Relaxed structures: MoSeTe

One point defect at a time was put into MoSeTe: Te vacancy; Te interstitial; F interstitial. The perfect cell has 24 atoms. Its lattice was held, and the atoms relaxed.

A neutral Te vacancy in MoSeTe (P-3m1), 24-atom cell, spin-polarized, relaxed in rev-vdW-DF2 (VASP):
{"group": "P3m1", "cell": {"a": 6.838, "c": 13.565}, "sites": [["Mo", "1a", 0, 0, 0.2338], ["Mo", "1c", "2/3", "1/3", 0.766], ["Mo", "3d", 0.0001, 0.5001, 0.2346], ["Mo", "3d", 0.1593, 0.3185, 0.7658], ["Se", "1a", 0, 0, 0.8887], ["Se", "1c", "2/3", "1/3", 0.1149], ["Se", "3d", 0.0075, 0.5037, 0.8831], ["Se", "3d", 0.1669, 0.3338, 0.1149], ["Te", "1c", "2/3", "1/3", 0.3725], ["Te", "3d", 0.1661, 0.3323, 0.3726], ["Te", "3d", 0.5005, 0.001, 0.6281]]}

A neutral Te interstitial in MoSeTe (P-3m1), 24-atom cell, relaxed in rev-vdW-DF2 (VASP):
{"group": "C2/m", "cell": {"a": 11.844, "b": 6.838, "c": 13.565, "beta": 90.0}, "sites": [["Mo", "4i", 0.2372, 0, 0.2996], ["Mo", "4i", 0.2476, 0.5, 0.2893], ["Mo", "8j", 0.0003, 0.2386, 0.2934], ["Se", "4i", 0.085, 0.5, 0.5919], ["Se", "4i", 0.0879, 0, 0.5898], ["Se", "8j", 0.1631, 0.2571, 0.4119], ["Te", "2b", 0, 0.5, 0], ["Te", "4i", 0.0857, 0, 0.851], ["Te", "4i", 0.0949, 0.5, 0.8215], ["Te", "8j", 0.1644, 0.2449, 0.1528]]}

A neutral F interstitial in MoSeTe (P-3m1), 24-atom cell, relaxed in rev-vdW-DF2 (VASP):
25
Lattice="6.8381 0 0 -3.419 5.9219 0 0 0 13.5647" pbc="T T T"
Se 1.778 0.949 1.486
Se 5.197 0.947 1.482
Se 0.069 3.907 1.486
Se 3.486 3.907 1.486
Mo 0.066 1.933 3.107
Mo 3.489 1.933 3.107
Mo -1.642 4.895 3.108
Mo 1.777 4.898 3.107
Te 1.778 0.949 4.977
Te 5.197 0.947 4.981
Te 0.07 3.907 4.977
Te 3.485 3.907 4.977
Te -1.641 4.896 8.292
Te 0.012 1.903 8.407
Te 3.544 1.903 8.406
Te 1.777 4.961 8.407
Mo 1.778 0.763 10.316
Mo 5.198 0.947 10.327
F 1.778 2.923 10.259
Mo -0.092 4.002 10.316
Mo 3.648 4.001 10.317
Se 0.009 1.901 11.958
Se 3.548 1.899 11.958
Se 1.778 4.965 11.959
Se -1.641 4.896 12.083
